Relaxed structures: CClF3

Hydrostatic pressure was applied to CClF3. The atoms and the lattice relaxed at each pressure.

CClF3 (Cmc21), relaxed in LDA (VASP):
{"group": "Cmc2_1", "cell": {"a": 6.76, "b": 9.127, "c": 4.44}, "sites": [["C", "4a", 0, 0.3132, 0.499], ["Cl", "4a", 0, 0.1296, 0.3975], ["F", "4a", 0, 0.3281, 0.7984], ["F", "8b", 0.16, 0.3809, 0.3898]]}

CClF3 (Cmc21), relaxed in r2SCAN+rVV10 (our DFT code):
{"group": "Cmc2_1", "cell": {"a": 7.024, "b": 9.471, "c": 4.572}, "sites": [["C", "4a", 0, 0.316, 0.4993], ["Cl", "4a", 0, 0.1364, 0.4007], ["F", "4a", 0, 0.3295, 0.7886], ["F", "8b", 0.1535, 0.3799, 0.3929]]}

CClF3 (Cmc21), at 1.5 GPa, relaxed in HSE06+D3 (VASP) (doubtful: two programs disagree under rVV10):
{"group": "Cmc2_1", "cell": {"a": 6.888, "b": 9.294, "c": 4.566}, "sites": [["C", "4a", 0, 0.3135, 0.4988], ["Cl", "4a", 0, 0.1339, 0.4], ["F", "4a", 0, 0.3276, 0.7891], ["F", "8b", 0.1566, 0.3799, 0.3933]]}

CClF3 (Cmc21), at 1.5 GPa, relaxed in rVV10 (our DFT code) (doubtful: two programs disagree under rVV10):
{"group": "Cmc2_1", "cell": {"a": 6.762, "b": 9.216, "c": 4.48}, "sites": [["C", "4a", 0, 0.3151, 0.4994], ["Cl", "4a", 0, 0.1303, 0.395], ["F", "4a", 0, 0.3287, 0.7994], ["F", "8b", 0.1618, 0.3828, 0.3904]]}

CClF3 (Cmc21), at 1.5 GPa, relaxed in r2SCAN+D3(BJ) (our DFT code) (doubtful: two programs disagree under rVV10):
{"group": "Cmc2_1", "cell": {"a": 6.793, "b": 9.246, "c": 4.466}, "sites": [["C", "4a", 0, 0.3167, 0.4995], ["Cl", "4a", 0, 0.1336, 0.3967], ["F", "4a", 0, 0.3298, 0.7955], ["F", "8b", 0.1585, 0.3825, 0.3914]]}

CClF3 (Cmc21), at 1.5 GPa, relaxed in LDA (VASP):
{"group": "Cmc2_1", "cell": {"a": 6.54, "b": 8.938, "c": 4.33}, "sites": [["C", "4a", 0, 0.3148, 0.4992], ["Cl", "4a", 0, 0.1281, 0.3932], ["F", "4a", 0, 0.3293, 0.8062], ["F", "8b", 0.1653, 0.3843, 0.388]]}

CClF3 (Cmc21), at 1.5 GPa, relaxed in r2SCAN+rVV10 (our DFT code):
{"group": "Cmc2_1", "cell": {"a": 6.724, "b": 9.185, "c": 4.423}, "sites": [["C", "4a", 0, 0.3173, 0.4996], ["Cl", "4a", 0, 0.1331, 0.3951], ["F", "4a", 0, 0.3303, 0.7987], ["F", "8b", 0.1602, 0.3837, 0.3905]]}

CClF3 (Cmc21), at 3 GPa, relaxed in rVV10 (our DFT code) (doubtful: two programs disagree under rVV10):
{"group": "Cmc2_1", "cell": {"a": 6.598, "b": 9.066, "c": 4.392}, "sites": [["C", "4a", 0, 0.316, 0.4995], ["Cl", "4a", 0, 0.1289, 0.392], ["F", "4a", 0, 0.3294, 0.8054], ["F", "8b", 0.1656, 0.3851, 0.3888]]}

CClF3 (Cmc21), at 3 GPa, relaxed in LDA (VASP):
{"group": "Cmc2_1", "cell": {"a": 6.406, "b": 8.817, "c": 4.26}, "sites": [["C", "4a", 0, 0.3155, 0.4994], ["Cl", "4a", 0, 0.1271, 0.3906], ["F", "4a", 0, 0.3299, 0.8113], ["F", "8b", 0.1685, 0.3863, 0.3866]]}

CClF3 (Cmc21), at 3 GPa, relaxed in r2SCAN+rVV10 (our DFT code):
{"group": "Cmc2_1", "cell": {"a": 6.559, "b": 9.03, "c": 4.339}, "sites": [["C", "4a", 0, 0.3181, 0.4997], ["Cl", "4a", 0, 0.1314, 0.3923], ["F", "4a", 0, 0.3309, 0.8045], ["F", "8b", 0.164, 0.3859, 0.389]]}

CClF3 (Cmc21), at 4.5 GPa, relaxed in HSE06+D3 (VASP) (doubtful: two programs disagree under rVV10):
{"group": "Cmc2_1", "cell": {"a": 6.561, "b": 8.964, "c": 4.373}, "sites": [["C", "4a", 0, 0.3148, 0.499], ["Cl", "4a", 0, 0.1299, 0.3936], ["F", "4a", 0, 0.3284, 0.802], ["F", "8b", 0.1641, 0.3841, 0.3899]]}

CClF3 (Cmc21), at 4.5 GPa, relaxed in rVV10 (our DFT code) (doubtful: two programs disagree under rVV10):
{"group": "Cmc2_1", "cell": {"a": 6.483, "b": 8.959, "c": 4.329}, "sites": [["C", "4a", 0, 0.3166, 0.4996], ["Cl", "4a", 0, 0.128, 0.39], ["F", "4a", 0, 0.3299, 0.8098], ["F", "8b", 0.1684, 0.3867, 0.3875]]}

CClF3 (Cmc21), at 4.5 GPa, relaxed in r2SCAN+D3(BJ) (our DFT code) (doubtful: two programs disagree under rVV10):
{"group": "Cmc2_1", "cell": {"a": 6.486, "b": 8.954, "c": 4.304}, "sites": [["C", "4a", 0, 0.318, 0.4998], ["Cl", "4a", 0, 0.1305, 0.391], ["F", "4a", 0, 0.3308, 0.8068], ["F", "8b", 0.1657, 0.3866, 0.3885]]}

CClF3 (Cmc21), at 4.5 GPa, relaxed in LDA (VASP):
{"group": "Cmc2_1", "cell": {"a": 6.306, "b": 8.727, "c": 4.208}, "sites": [["C", "4a", 0, 0.3161, 0.4995], ["Cl", "4a", 0, 0.1263, 0.3887], ["F", "4a", 0, 0.3304, 0.8151], ["F", "8b", 0.171, 0.3878, 0.3856]]}

CClF3 (Cmc21), at 4.5 GPa, relaxed in r2SCAN+rVV10 (our DFT code):
{"group": "Cmc2_1", "cell": {"a": 6.445, "b": 8.92, "c": 4.278}, "sites": [["C", "4a", 0, 0.3185, 0.4998], ["Cl", "4a", 0, 0.1302, 0.3902], ["F", "4a", 0, 0.3312, 0.8089], ["F", "8b", 0.1668, 0.3873, 0.3878]]}

CClF3 (Cmc21), at 6 GPa, relaxed in LDA (VASP):
{"group": "Cmc2_1", "cell": {"a": 6.228, "b": 8.656, "c": 4.166}, "sites": [["C", "4a", 0, 0.3164, 0.4995], ["Cl", "4a", 0, 0.1256, 0.3872], ["F", "4a", 0, 0.3307, 0.8183], ["F", "8b", 0.173, 0.3888, 0.3847]]}

CClF3 (Cmc21), at 6 GPa, relaxed in r2SCAN+rVV10 (our DFT code):
{"group": "Cmc2_1", "cell": {"a": 6.356, "b": 8.834, "c": 4.23}, "sites": [["C", "4a", 0, 0.3188, 0.4999], ["Cl", "4a", 0, 0.1293, 0.3887], ["F", "4a", 0, 0.3315, 0.8123], ["F", "8b", 0.1689, 0.3885, 0.3868]]}
